Monoclinic Zr2TiN3 from first principles

Zr2TiN3 was modelled from Zr2TiN3 (P21/m; itself made from ZrN by substitution) by rearranging the Ti and Zr atoms into a pattern of space group P2/m.

Structure relaxed by PBEsol in the program Quantum ESPRESSO. Relaxed separately: the machine-learned potential PET-MAD-S 1.6.

Computing times, on virtual CPUs of a shared server
Method | k-points | One run
PBEsol (Quantum ESPRESSO) | 6×11×5 | 6.1 min on 16 CPUs
r2SCAN+rVV10 (VASP) | 6×11×5 | not given
PET-MAD-S 1.6 | n/a | under 1 s on 1 CPU
One run is the wall time to compute the 12-atom cell from scratch, at fixed geometry with those k-points, plus any analysis of its bands, orbitals and charges, which differs between methods.

The density of states is a broadened average over interpolated bands, and can be 20% or more from the value at the Fermi level itself.

Method | Formation energy (eV/atom) | Volume per atom (Å³) | Bulk modulus (GPa) | Density of states within 0.4 eV of E_F (states/eV per atom)
PBEsol | −1.916 | 11.05 | n/a | 0.37
PET-MAD-S 1.6 | −1.927 | 11.37 | 225 | n/a

It has no band gap in PBEsol, and the states at the Fermi level are mainly Ti d and Zr d.

At 0 K, PET-MAD-S 1.6 finds no imaginary vibration in a supercell of 24 atoms. In PBEsol another ordering, of space group C2/m, lies 16 meV/atom lower.

The crystal is monoclinic (P2/m). Its primitive cell in POSCAR format:
Zr2TiN3
1.0
-0.0003 5.4535 0.0038
-0.0038 -0.0022 3.1532
7.7091 0.0082 0.0093
N Ti Zr
6 2 4
Direct
0.9021 0.75 0.6774
0.243 0.75 0.0055
0.584 0.75 0.3337
0.4171 0.25 0.6824
0.743 0.25 0.0055
0.069 0.25 0.3287
0.5792 0.75 0.8392
0.9069 0.75 0.1719
0.4131 0.25 0.1674
0.243 0.75 0.5055
0.073 0.25 0.8437
0.743 0.25 0.5055